Relaxed structures: GaAl3AsSb3

In GaAl3AsSb3, every Ga atom was replaced by B or In. Each began in the structure of GaAl3AsSb3, and the atoms and the lattice relaxed within its symmetry.

GaAl3AsSb3 (R3m), relaxed in HSE06:
{"group": "R3m", "cell": {"a": 4.272, "c": 41.886}, "sites": [["Al", "3a", 0, 0, 0.001], ["Al", "3a", 0, 0, 0.4965], ["Al", "3a", 0, 0, 0.7537], ["As", "3a", 0, 0, 0.4375], ["Ga", "3a", 0, 0, 0.2487], ["Sb", "3a", 0, 0, 0.1854], ["Sb", "3a", 0, 0, 0.69], ["Sb", "3a", 0, 0, 0.9373]]}

BAl3AsSb3 (R3m), relaxed in r2SCAN:
{"group": "R3m", "cell": {"a": 4.114, "c": 40.897}, "sites": [["Al", "3a", 0, 0, 0.4997], ["Al", "3a", 0, 0, 0.754], ["Al", "3a", 0, 0, 0.997], ["As", "3a", 0, 0, 0.4396], ["B", "3a", 0, 0, 0.2476], ["Sb", "3a", 0, 0, 0.1916], ["Sb", "3a", 0, 0, 0.6889], ["Sb", "3a", 0, 0, 0.9315]]}

BAl3AsSb3 (R3m), relaxed in PBEsol:
{"group": "R3m", "cell": {"a": 4.093, "c": 40.835}, "sites": [["Al", "3a", 0, 0, 0.4998], ["Al", "3a", 0, 0, 0.7539], ["Al", "3a", 0, 0, 0.9966], ["As", "3a", 0, 0, 0.4396], ["B", "3a", 0, 0, 0.2479], ["Sb", "3a", 0, 0, 0.1921], ["Sb", "3a", 0, 0, 0.689], ["Sb", "3a", 0, 0, 0.9312]]}

BAl3AsSb3 (R3m), relaxed in HSE06:
{"group": "R3m", "cell": {"a": 4.102, "c": 40.863}, "sites": [["Al", "3a", 0, 0, 0.4998], ["Al", "3a", 0, 0, 0.7539], ["Al", "3a", 0, 0, 0.9968], ["As", "3a", 0, 0, 0.4397], ["B", "3a", 0, 0, 0.2477], ["Sb", "3a", 0, 0, 0.1919], ["Sb", "3a", 0, 0, 0.6889], ["Sb", "3a", 0, 0, 0.9314]]}

InAl3AsSb3 (R3m), relaxed in r2SCAN:
{"group": "R3m", "cell": {"a": 4.345, "c": 42.719}, "sites": [["Al", "3a", 0, 0, 0.0032], ["Al", "3a", 0, 0, 0.4944], ["Al", "3a", 0, 0, 0.7535], ["As", "3a", 0, 0, 0.4366], ["In", "3a", 0, 0, 0.2481], ["Sb", "3a", 0, 0, 0.1821], ["Sb", "3a", 0, 0, 0.691], ["Sb", "3a", 0, 0, 0.9411]]}

InAl3AsSb3 (R3m), relaxed in PBEsol:
{"group": "R3m", "cell": {"a": 4.332, "c": 42.553}, "sites": [["Al", "3a", 0, 0, 0.2463], ["Al", "3a", 0, 0, 0.5056], ["Al", "3a", 0, 0, 0.9967], ["As", "3a", 0, 0, 0.5636], ["In", "3a", 0, 0, 0.752], ["Sb", "3a", 0, 0, 0.059], ["Sb", "3a", 0, 0, 0.309], ["Sb", "3a", 0, 0, 0.8178]]}

InAl3AsSb3 (R3m), relaxed in HSE06:
{"group": "R3m", "cell": {"a": 4.342, "c": 42.667}, "sites": [["Al", "3a", 0, 0, 0.0032], ["Al", "3a", 0, 0, 0.4945], ["Al", "3a", 0, 0, 0.7535], ["As", "3a", 0, 0, 0.4365], ["In", "3a", 0, 0, 0.2481], ["Sb", "3a", 0, 0, 0.1822], ["Sb", "3a", 0, 0, 0.6909], ["Sb", "3a", 0, 0, 0.941]]}

InAl3AsSb3 (R3m), held on the lattice of GaAl3AsSb3, relaxed in r2SCAN:
{"group": "R3m", "cell": {"a": 4.275, "c": 41.887}, "sites": [["Al", "3a", 0, 0, 0.0035], ["Al", "3a", 0, 0, 0.4943], ["Al", "3a", 0, 0, 0.7538], ["As", "3a", 0, 0, 0.4362], ["In", "3a", 0, 0, 0.2479], ["Sb", "3a", 0, 0, 0.182], ["Sb", "3a", 0, 0, 0.6911], ["Sb", "3a", 0, 0, 0.9413]]}

InAl3AsSb3 (R3m), held on the lattice of GaAl3AsSb3, relaxed in PBEsol:
{"group": "R3m", "cell": {"a": 4.263, "c": 41.755}, "sites": [["Al", "3a", 0, 0, 0.246], ["Al", "3a", 0, 0, 0.5057], ["Al", "3a", 0, 0, 0.9965], ["As", "3a", 0, 0, 0.564], ["In", "3a", 0, 0, 0.7522], ["Sb", "3a", 0, 0, 0.0588], ["Sb", "3a", 0, 0, 0.3088], ["Sb", "3a", 0, 0, 0.818]]}

InAl3AsSb3 (R3m), held on the lattice of GaAl3AsSb3, relaxed in HSE06:
{"group": "R3m", "cell": {"a": 4.273, "c": 41.873}, "sites": [["Al", "3a", 0, 0, 0.0034], ["Al", "3a", 0, 0, 0.4944], ["Al", "3a", 0, 0, 0.7537], ["As", "3a", 0, 0, 0.4362], ["In", "3a", 0, 0, 0.2479], ["Sb", "3a", 0, 0, 0.1821], ["Sb", "3a", 0, 0, 0.6911], ["Sb", "3a", 0, 0, 0.9412]]}
